Monoclinic VMo2 from first principles

This crystal was modelled from VMo2 (I4/mmm) by relaxing it anew from a structure of space group P21/m.

Structure relaxed by r2SCAN in the program VASP. Also run on that structure: RPA@r2SCAN (VASP). Relaxed separately: PBEsol (ABINIT) and the machine-learned potential PET-OMat-S.

Computing times, on virtual CPUs of a shared Intel Xeon server
Method | k-points | One run
r2SCAN (VASP) | 13×8×5 | not given
r2SCAN (GPAW) | 13×8×5 | 2.6 min on 8 CPUs
PBEsol (ABINIT) | 13×8×5 | not given
MS0 (VASP) | 13×8×5 | not given
RPA@r2SCAN (VASP) | n/a | not given
PET-OMat-S | n/a | under 1 s on 1 CPU
One run is the wall time to compute the 6-atom cell from scratch, at fixed geometry with those k-points, plus any analysis of its bands, orbitals and charges, which differs between methods. The RPA's time for a cell covers about twenty starts of its program, on the primitive cell and several k-meshes, which count as one run.

The RPA's numerical error is about 5 meV per atom in a crystal with a clear gap and 15 in one without, or at times three times that, so it doesn't resolve smaller differences. The density of states is a broadened average over interpolated bands, and can be 20% or more from the value at the Fermi level itself.

Monoclinic, P21/m (No. 11), with a = 2.712 Å, b = 4.376 Å, c = 7.517 Å, β = 90.4°
V 2e (0.173, 1/4, 0.419)
Mo 2e (0.497, 1/4, 0.742), 2e (0.832, 1/4, 0.087)

Property | Method and value
Formation energy (eV/atom) | r2SCAN gives −0.094, PBEsol gives −0.090, RPA@r2SCAN gives −0.097, PET-OMat-S gives −0.083
Volume per atom (Å³) | r2SCAN gives 14.87, PBEsol gives 14.56, PET-OMat-S gives 14.98
Bulk modulus (GPa) | PET-OMat-S gives 229
Density of states at E_F (states/eV per atom) | r2SCAN gives 0.60, PBEsol gives 0.61

It has no band gap in r2SCAN, and the states at the Fermi level are mainly V d and Mo d.

At 0 K, PET-OMat-S finds no imaginary vibration in a supercell of 48 atoms. In r2SCAN another structure, of space group I4/mmm, lies 38 meV/atom lower. In RPA@r2SCAN (VASP), at the r2SCAN geometry, another structure, of space group P-3m1, lies 40 meV/atom lower.